Crystal record: KAuS2 (Pmmm)

The starting structure is a calculated one from the Alexandria database (agm003630902).

We optimised the atoms and lattice with plane-wave r2SCAN in VASP, keeping the symmetry. We then ran the hybrid HSE06 (VASP) on the result.

Computing times, on virtual CPUs of a shared Intel Xeon server
Method | k-points | One run
r2SCAN (VASP) | 9×7×5 | 86 s on 1 CPU
MGGAC (VASP) | 9×7×5 | 93 s on 1 CPU
TPSS (VASP) | 9×7×5 | 2 min on 1 CPU
PBE0 (VASP) | 5×4×3 | 6.6 min on 1 CPU
HSE06 (VASP) | 5×4×3 | 6.3 min on 1 CPU
One run is the wall time to compute the 4-atom cell from scratch, at fixed geometry with those k-points, plus any analysis of its bands, orbitals and charges, which differs between methods.

The formation energy's elemental references include the S8 molecule. For the thermal conductivity, force constants were fitted to randomly displaced supercells, with k-meshes of their own, for the phonons' Boltzmann equation with three-phonon, four-phonon and isotope scattering. The crystal is perfect, ordered and at its 0 K volume, and conduction and scattering by electrons are left out. With r2SCAN or PBEsol, half of about 90 measured crystals came within a fifth and nine in ten within a factor of 2, not counting the softest and most anharmonic, for which no value is given. Heat that tunnels between modes is added, by Wigner's formula. Where no program gave Born charges under r2SCAN, PBEsol's were used, which in eleven tests changed a value by up to 4%. A learned potential lacks long-range dipole forces, and is typically 10 to 25% from DFT.

Property | Method and value
Band gap (eV) | r2SCAN gives 0.46, HSE06 gives 1.22
Formation energy (eV/atom) | r2SCAN gives −0.679
Volume per atom (Å³) | r2SCAN gives 26.20
Mean lattice thermal conductivity at 300 K (W/(m K)) | r2SCAN gives 3.05

In r2SCAN the gap is indirect; the valence edge is mainly S p; the conduction edge is mainly Au d and S p. PBE0 typically makes a semiconductor's gap 0.5 eV too wide. The hybrid PBE0 in the program VASP disagrees on the band gap, giving 1.94 eV. Local-orbital LDA in the program SIESTA disagrees on the band gap, giving 0.00 eV.

At 0 K, r2SCAN finds no imaginary vibration at the zone centre.

The crystal is orthorhombic (Pmmm). Its primitive cell in POSCAR format:
KAuS2
1.0
3.5227 0 0
0 4.4541 0
0 0 6.6791
S K Au
2 1 1
Direct
0.5 0.5 0.2647
0.5 0.5 0.7353
0 0 0
0 0.5 0.5